Crystal record: Gd2Pd7P4 (Pmn21)

The starting structure is that of Ca2Ni7P4 (Pmn21), with Ca replaced by Gd, and Ni replaced by Pd.

Method
VASP relaxed the atoms and the lattice in PBE+U, with PBE PAW potentials (P, Pd, Gd), a 520 eV cutoff, Gaussian smearing of 0.1 eV, U = 6 eV on Gd f and 7×3×3 k-points along the computed cell's own vectors. The spins are collinear and spin–orbit coupling is left out, so no moment has an orbital part. An atom's moment is the part within a sphere round it, so the atoms' moments needn't add up to the cell's. In a test, a search of spin orders like the one below ended with antiparallel spins for three in four known antiferromagnets, and with parallel ones for seven in eight ferromagnets.

Computing times, on virtual CPUs of a shared server
Method | k-points | Work | Runs | Total CPU time
PBE+U (VASP) | 7×3×3 | 1 cell of 26 atoms, relaxed | 6 | 20 h
A total includes any relaxation, mostly from another method's geometry, and further runs for band edges, spin states, other properties or references, whose cells and meshes can differ.

The PBE+U formation energy is against the pure elements, each relaxed by the same method, and has no fitted corrections. In a test on known compounds, such values lay typically 0.05 eV per atom from measured enthalpies, and over 0.18 in one case of ten. It doesn't show whether the crystal is stable against other compounds.

Structure
The crystal is orthorhombic, Pmn21 (No. 31), with a = 4.008 Å, b = 9.870 Å, c = 11.074 Å. These and the sites are of the conventional cell, and the computed one has 26 atoms.

Element | Site | Position | Spin moment in PBE+U (μB)
P | 2a | 0, 0.1751, 0.8830 | −0.01
P | 2a | 0, 0.8459, 0.0762 | −0.01
P | 2a | 0, 0.8025, 0.7211 | −0.03
P | 2a | 0, 0.4835, 0.4637 | −0.02
Pd | 2a | 0, 0.0445, 0.7034 | 0.00
Pd | 2a | 0, 0.7173, 0.5211 | −0.01
Pd | 2a | 0, 0.0899, 0.0774 | 0.00
Pd | 2a | 0, 0.7574, 0.2719 | 0.01
Pd | 2a | 0, 0.3083, 0.5987 | −0.01
Pd | 2a | 0, 0.6884, 0.9106 | −0.02
Pd | 2a | 0, 0.4135, 0.8722 | −0.01
Gd | 2a | 0, 0.0643, 0.3937 | 6.90
Gd | 2a | 0, 0.4292, 0.1910 | 6.90

Results
Property | Method and value
Net spin moment of the 26-atom cell | PBE+U gives 28.54 μB
Formation energy | PBE+U gives −0.848 eV/atom
Volume | PBE+U gives 16.85 Å³ per atom

In PBE+U the state given has parallel spins, and no gap or one of under 0.1 eV. Its spins started with sizes of 7 μB on Gd. The crystal was first relaxed from a start with parallel spins, and two other patterns of signs were then tried at that geometry. The first state is the one given. The nearest other had antiparallel spins that cancel, and lay within 1 meV per atom of Gd of it, above or below. So small a difference leaves the true order open. The relaxation kept the symmetry of the atoms and their starting spins. Any distortions of under 0.02 Å were then averaged out.